Relaxed structures: TiTaW2

In TiTaW2, every W atom was replaced by Nb, Mo or Re. Each began in the structure of TiTaW2, and the atoms and the lattice relaxed within its symmetry.

TiTaW2 (Pmmm), relaxed in LDA (VASP):
{"group": "Pmmm", "cell": {"a": 3.138, "b": 4.449, "c": 4.512}, "sites": [["Ta", "1a", 0, 0, 0], ["Ti", "1d", 0.5, 0, 0.5], ["W", "1f", 0.5, 0.5, 0], ["W", "1g", 0, 0.5, 0.5]]}

TiTaW2 (Pmmm), relaxed in MS-PBEl (VASP):
{"group": "Pmmm", "cell": {"a": 3.167, "b": 4.495, "c": 4.561}, "sites": [["Ta", "1a", 0, 0, 0], ["Ti", "1d", 0.5, 0, 0.5], ["W", "1f", 0.5, 0.5, 0], ["W", "1g", 0, 0.5, 0.5]]}

TiTaW2 (Pmmm), relaxed in r2SCAN+SOC (our DFT code):
{"group": "Pmmm", "cell": {"a": 3.183, "b": 4.51, "c": 4.567}, "sites": [["Ta", "1a", 0, 0, 0], ["Ti", "1d", 0.5, 0, 0.5], ["W", "1f", 0.5, 0.5, 0], ["W", "1g", 0, 0.5, 0.5]]}

TiTaW2 (Pmmm), relaxed in HSE06 (our DFT code):
{"group": "Pmmm", "cell": {"a": 3.2, "b": 4.472, "c": 4.571}, "sites": [["Ta", "1a", 0, 0, 0], ["Ti", "1d", 0.5, 0, 0.5], ["W", "1f", 0.5, 0.5, 0], ["W", "1g", 0, 0.5, 0.5]]}

TiTaNb2 (Pmmm), relaxed in r2SCAN (our DFT code):
{"group": "Pmmm", "cell": {"a": 3.279, "b": 4.635, "c": 4.664}, "sites": [["Nb", "1f", 0.5, 0.5, 0], ["Nb", "1g", 0, 0.5, 0.5], ["Ta", "1a", 0, 0, 0], ["Ti", "1d", 0.5, 0, 0.5]]}

TiTaNb2 (Pmmm), relaxed in LDA (VASP):
{"group": "Pmmm", "cell": {"a": 3.219, "b": 4.557, "c": 4.575}, "sites": [["Nb", "1f", 0.5, 0.5, 0], ["Nb", "1g", 0, 0.5, 0.5], ["Ta", "1a", 0, 0, 0], ["Ti", "1d", 0.5, 0, 0.5]]}

TiTaNb2 (Pmmm), relaxed in MS-PBEl (VASP):
{"group": "Pmmm", "cell": {"a": 3.265, "b": 4.624, "c": 4.651}, "sites": [["Nb", "1f", 0.5, 0.5, 0], ["Nb", "1g", 0, 0.5, 0.5], ["Ta", "1a", 0, 0, 0], ["Ti", "1d", 0.5, 0, 0.5]]}

TiTaNb2 (Pmmm), relaxed in r2SCAN+SOC (our DFT code):
{"group": "Pmmm", "cell": {"a": 3.277, "b": 4.642, "c": 4.659}, "sites": [["Nb", "1f", 0.5, 0.5, 0], ["Nb", "1g", 0, 0.5, 0.5], ["Ta", "1a", 0, 0, 0], ["Ti", "1d", 0.5, 0, 0.5]]}

TiTaNb2 (Pmmm), relaxed in HSE06 (our DFT code):
{"group": "Pmmm", "cell": {"a": 3.267, "b": 4.649, "c": 4.651}, "sites": [["Nb", "1f", 0.5, 0.5, 0], ["Nb", "1g", 0, 0.5, 0.5], ["Ta", "1a", 0, 0, 0], ["Ti", "1d", 0.5, 0, 0.5]]}

TiTaMo2 (Pmmm), relaxed in r2SCAN (our DFT code):
{"group": "Pmmm", "cell": {"a": 3.197, "b": 4.363, "c": 4.661}, "sites": [["Mo", "1f", 0.5, 0.5, 0], ["Mo", "1g", 0, 0.5, 0.5], ["Ta", "1a", 0, 0, 0], ["Ti", "1d", 0.5, 0, 0.5]]}

TiTaMo2 (Pmmm), relaxed in LDA (VASP):
{"group": "Pmmm", "cell": {"a": 3.142, "b": 4.325, "c": 4.577}, "sites": [["Mo", "1f", 0.5, 0.5, 0], ["Mo", "1g", 0, 0.5, 0.5], ["Ta", "1a", 0, 0, 0], ["Ti", "1d", 0.5, 0, 0.5]]}

TiTaMo2 (Pmmm), relaxed in MS-PBEl (VASP):
{"group": "Pmmm", "cell": {"a": 3.182, "b": 4.375, "c": 4.646}, "sites": [["Mo", "1f", 0.5, 0.5, 0], ["Mo", "1g", 0, 0.5, 0.5], ["Ta", "1a", 0, 0, 0], ["Ti", "1d", 0.5, 0, 0.5]]}

TiTaMo2 (Pmmm), relaxed in r2SCAN+SOC (our DFT code):
{"group": "Pmmm", "cell": {"a": 3.197, "b": 4.366, "c": 4.658}, "sites": [["Mo", "1f", 0.5, 0.5, 0], ["Mo", "1g", 0, 0.5, 0.5], ["Ta", "1a", 0, 0, 0], ["Ti", "1d", 0.5, 0, 0.5]]}

TiTaMo2 (Pmmm), relaxed in HSE06 (our DFT code):
{"group": "Pmmm", "cell": {"a": 3.183, "b": 4.329, "c": 4.682}, "sites": [["Mo", "1f", 0.5, 0.5, 0], ["Mo", "1g", 0, 0.5, 0.5], ["Ta", "1a", 0, 0, 0], ["Ti", "1d", 0.5, 0, 0.5]]}

TiTaRe2 (Pmmm), relaxed in r2SCAN (our DFT code):
{"group": "Pmmm", "cell": {"a": 3.139, "b": 4.363, "c": 4.549}, "sites": [["Re", "1f", 0.5, 0.5, 0], ["Re", "1g", 0, 0.5, 0.5], ["Ta", "1a", 0, 0, 0], ["Ti", "1d", 0.5, 0, 0.5]]}

TiTaRe2 (Pmmm), relaxed in LDA (VASP):
{"group": "Pmmm", "cell": {"a": 3.107, "b": 4.336, "c": 4.479}, "sites": [["Re", "1f", 0.5, 0.5, 0], ["Re", "1g", 0, 0.5, 0.5], ["Ta", "1a", 0, 0, 0], ["Ti", "1d", 0.5, 0, 0.5]]}

TiTaRe2 (Pmmm), relaxed in MS-PBEl (VASP):
{"group": "Pmmm", "cell": {"a": 3.126, "b": 4.36, "c": 4.524}, "sites": [["Re", "1f", 0.5, 0.5, 0], ["Re", "1g", 0, 0.5, 0.5], ["Ta", "1a", 0, 0, 0], ["Ti", "1d", 0.5, 0, 0.5]]}

TiTaRe2 (Pmmm), relaxed in r2SCAN+SOC (our DFT code):
{"group": "Pmmm", "cell": {"a": 3.139, "b": 4.37, "c": 4.546}, "sites": [["Re", "1f", 0.5, 0.5, 0], ["Re", "1g", 0, 0.5, 0.5], ["Ta", "1a", 0, 0, 0], ["Ti", "1d", 0.5, 0, 0.5]]}

TiTaRe2 (Pmmm), relaxed in HSE06 (our DFT code):
{"group": "Pmmm", "cell": {"a": 3.122, "b": 4.346, "c": 4.564}, "sites": [["Re", "1f", 0.5, 0.5, 0], ["Re", "1g", 0, 0.5, 0.5], ["Ta", "1a", 0, 0, 0], ["Ti", "1d", 0.5, 0, 0.5]]}

TiTaNb2 (Pmmm), held on the lattice of TiTaW2, relaxed in r2SCAN (our DFT code):
{"group": "Pmmm", "cell": {"a": 3.184, "b": 4.503, "c": 4.572}, "sites": [["Nb", "1f", 0.5, 0.5, 0], ["Nb", "1g", 0, 0.5, 0.5], ["Ta", "1a", 0, 0, 0], ["Ti", "1d", 0.5, 0, 0.5]]}

TiTaNb2 (Pmmm), held on the lattice of TiTaW2, relaxed in LDA (VASP):
{"group": "Pmmm", "cell": {"a": 3.138, "b": 4.449, "c": 4.512}, "sites": [["Nb", "1f", 0.5, 0.5, 0], ["Nb", "1g", 0, 0.5, 0.5], ["Ta", "1a", 0, 0, 0], ["Ti", "1d", 0.5, 0, 0.5]]}

TiTaNb2 (Pmmm), held on the lattice of TiTaW2, relaxed in MS-PBEl (VASP):
{"group": "Pmmm", "cell": {"a": 3.167, "b": 4.495, "c": 4.561}, "sites": [["Nb", "1f", 0.5, 0.5, 0], ["Nb", "1g", 0, 0.5, 0.5], ["Ta", "1a", 0, 0, 0], ["Ti", "1d", 0.5, 0, 0.5]]}

TiTaNb2 (Pmmm), held on the lattice of TiTaW2, relaxed in r2SCAN+SOC (our DFT code):
{"group": "Pmmm", "cell": {"a": 3.183, "b": 4.51, "c": 4.567}, "sites": [["Nb", "1f", 0.5, 0.5, 0], ["Nb", "1g", 0, 0.5, 0.5], ["Ta", "1a", 0, 0, 0], ["Ti", "1d", 0.5, 0, 0.5]]}

TiTaNb2 (Pmmm), held on the lattice of TiTaW2, relaxed in HSE06 (our DFT code):
{"group": "Pmmm", "cell": {"a": 3.201, "b": 4.471, "c": 4.57}, "sites": [["Nb", "1f", 0.5, 0.5, 0], ["Nb", "1g", 0, 0.5, 0.5], ["Ta", "1a", 0, 0, 0], ["Ti", "1d", 0.5, 0, 0.5]]}
